Monoclinic BaPb2SnTe4 from first principles

BaPb2SnTe4 was modelled from CaPb2SnTe4 (P2/m) by replacing Ca by Ba.

Structure relaxed by r2SCAN in a DFT program. Also run on that structure: r2SCAN+SOC. Relaxed separately: the hybrid HSE06 and PBEsol.

Computing times, on virtual CPUs of a shared AMD EPYC server
Method | k-points | One run
r2SCAN | 5×8×5 | 2.8 min on 1 CPU
PBEsol | 5×8×5 | 98 s on 1 CPU
r2SCAN+SOC | 5×8×5 | 88 s on 6 CPUs
HSE06 | 5×8×5 | 69 s on 8 CPUs
DD-RSH-CAM | 3×4×3 | 60 s on 2 CPUs
One run is the wall time to compute the 8-atom cell from scratch, at fixed geometry with those k-points, plus any analysis of its bands, orbitals and charges, which differs between methods. One run of DD-RSH-CAM leaves out the run for its permittivity.

A machine-learned potential finds that this structure, once disturbed, distorts and gains at least 7 meV per atom.

data_BaPb2SnTe4
_symmetry_space_group_name_H-M 'P2/m'
_symmetry_Int_Tables_number 10
_cell_length_a 8.116
_cell_length_b 4.693
_cell_length_c 8.163
_cell_angle_alpha 90
_cell_angle_beta 109.39
_cell_angle_gamma 90
loop_
_atom_site_label
_atom_site_fract_x
_atom_site_fract_y
_atom_site_fract_z
Ba1 0 0 0
Sn1 0 0.5 0.5
Te1 0.2514 0 0.7383
Te2 0.2598 0.5 0.2654
Pb1 0.5 0.5 0
Pb2 0.5 0 0.5

Ba has 6 Te at 3.41 Å; Sn has 6 Te at 3.29 Å.

Band gap (eV): r2SCAN gives 0.96, HSE06 gives 1.10, PBEsol gives 0.62, r2SCAN+SOC gives 0.34
Formation energy (eV/atom): r2SCAN gives −0.811, HSE06 gives −0.777, PBEsol gives −0.672
Volume per atom (Å³): r2SCAN gives 36.66, HSE06 gives 36.35, PBEsol gives 35.04
Bulk modulus (GPa): PBEsol gives 41
Shear modulus (GPa): PBEsol gives 21
Debye temperature from elasticity (K): PBEsol gives 177

In r2SCAN the gap is nearly direct; the valence edge is mainly Te p; the conduction edge is mainly Pb p and Sn p.

At 0 K, r2SCAN finds it unstable, with imaginary vibration at the zone centre (down to 57i cm⁻¹).